Relaxed structures: TiSn3Se8

The amount of Sb in TiSn3Se8 was varied, by putting it in place of one Se atom (site 3 of 4) in cells of 24 and 12 atoms. In each cell the atoms and the lattice relaxed.

TiSn3Se8 (C2/m), relaxed in PBE+D3(BJ) (VASP):
{"group": "C2/m", "cell": {"a": 24.235, "b": 3.769, "c": 6.637, "beta": 105.89}, "sites": [["Se", "4i", 0.0636, 0, 0.7131], ["Se", "4i", 0.0656, 0.5, 0.2541], ["Se", "4i", 0.1807, 0.5, 0.0126], ["Se", "4i", 0.1812, 0, 0.5135], ["Sn", "2a", 0, 0, 0], ["Sn", "4i", 0.2498, 0, 0.2483], ["Ti", "2d", 0, 0.5, 0.5]]}

TiSn3Se8 (C2/m), relaxed in LDA (CP2K):
{"group": "C2/m", "cell": {"a": 23.837, "b": 3.741, "c": 6.575, "beta": 105.85}, "sites": [["Se", "4i", 0.0637, 0, 0.4142], ["Se", "4i", 0.0655, 0.5, 0.8766], ["Se", "4i", 0.1808, 0.5, 0.3492], ["Se", "4i", 0.1813, 0, 0.8494], ["Sn", "2a", 0, 0, 0], ["Sn", "4i", 0.2497, 0, 0.2513], ["Ti", "2d", 0, 0.5, 0.5]]}

Sb substituting for Se (site 3 of 4) in TiSn3Se8 (C2/m), 6.25% Sb, relaxed in PBE+D3(BJ) (VASP):
24
Lattice="-7.4801 -0.1697 -0.2676 -3.592 6.7322 -0.3312 1.3936 -3.048 -11.8166" pbc="T T T"
Ti -0.648 0.378 -11.955
Sn 1.242 -2.904 -11.775
Se -7.98 2.337 -10.7
Se -6.214 -0.705 -10.628
Se -4.429 2.466 -10.645
Se -2.477 -0.7 -10.496
Sb -2.559 1.605 -8.922
Se -3.37 4.227 -7.855
Se -7.253 4.418 -7.849
Se -5.22 0.93 -7.742
Sn -5.422 3.264 -6.242
Sn -0.212 0.135 -6.134
Sn -9.188 3.423 -6.125
Sn -3.871 -0.194 -5.723
Se -7.38 2.165 -4.654
Se -5.5 5.523 -4.617
Se -3.63 2.226 -4.47
Se -5.967 -1.085 -4.415
Se -7.549 4.28 -1.878
Se -5.761 1.296 -1.842
Se -1.88 1.383 -1.686
Se -3.786 4.425 -1.648
Sn -3.858 0.068 -0.463
Ti -5.82 3.347 -0.331

Sb substituting for Se (site 3 of 4) in TiSn3Se8 (C2/m), 6.25% Sb, relaxed in LDA (CP2K):
24
Lattice="-7.4179 -0.1463 -0.2953 -3.5816 6.6506 -0.3572 1.3438 -2.9864 -11.7459" pbc="T T T"
Ti -0.714 0.418 -11.92
Sn 1.166 -2.846 -11.732
Se -8.003 2.384 -10.748
Se -6.248 -0.643 -10.633
Se -4.461 2.477 -10.644
Se -2.542 -0.628 -10.499
Sb -2.633 1.684 -8.861
Se -3.381 4.22 -7.816
Se -7.19 4.365 -7.83
Se -5.191 0.928 -7.705
Sn -7.597 -0.02 -6.247
Sn -5.387 3.23 -6.225
Sn -9.119 3.354 -6.167
Sn -3.821 -0.19 -5.723
Se -7.319 2.187 -4.626
Se -5.489 5.453 -4.605
Se -3.622 2.197 -4.472
Se -5.859 -1.104 -4.405
Se -5.727 1.282 -1.862
Se -7.499 4.258 -1.899
Se -1.881 1.368 -1.7
Se -3.783 4.376 -1.692
Sn -3.843 0.112 -0.479
Ti -5.795 3.318 -0.368

Sb substituting for Se (site 3 of 4) in TiSn3Se8 (C2/m), 12.5% Sb, relaxed in PBE+D3(BJ) (VASP):
12
Lattice="-3.7857 0 0 0 -7.1699 0.0174 1.8929 3.5599 11.1271" pbc="T T T"
Sn 0 -6.947 0.019
Se 0 -4.643 1.551
Se -1.893 -1.654 1.769
Sb 0 -2.272 3.611
Se -1.893 1.212 3.948
Sn 0 0.026 5.478
Sn -1.893 -3.739 5.617
Se -1.893 -1.15 7.046
Se 0 -4.819 7.156
Se 0 -2.177 9.621
Se -1.893 1.067 9.935
Ti 0 -0.15 11.125

Sb substituting for Se (site 3 of 4) in TiSn3Se8 (C2/m), 12.5% Sb, relaxed in LDA (CP2K):
12
Lattice="-3.7576 0 0 0 -7.0911 -0.0189 1.8788 3.5768 11.0137" pbc="T T T"
Ti -1.879 -3.668 -0.008
Se 0 -4.615 1.503
Se -1.879 -1.637 1.729
Sb 0 -2.219 3.579
Se -1.879 1.226 3.925
Sn 0 0.046 5.409
Sn -1.879 -3.677 5.539
Se 0 -4.735 7.047
Se -1.879 -1.112 6.957
Se 0 -2.079 9.482
Se -1.879 1.11 9.831
Sn -1.879 -3.272 10.965
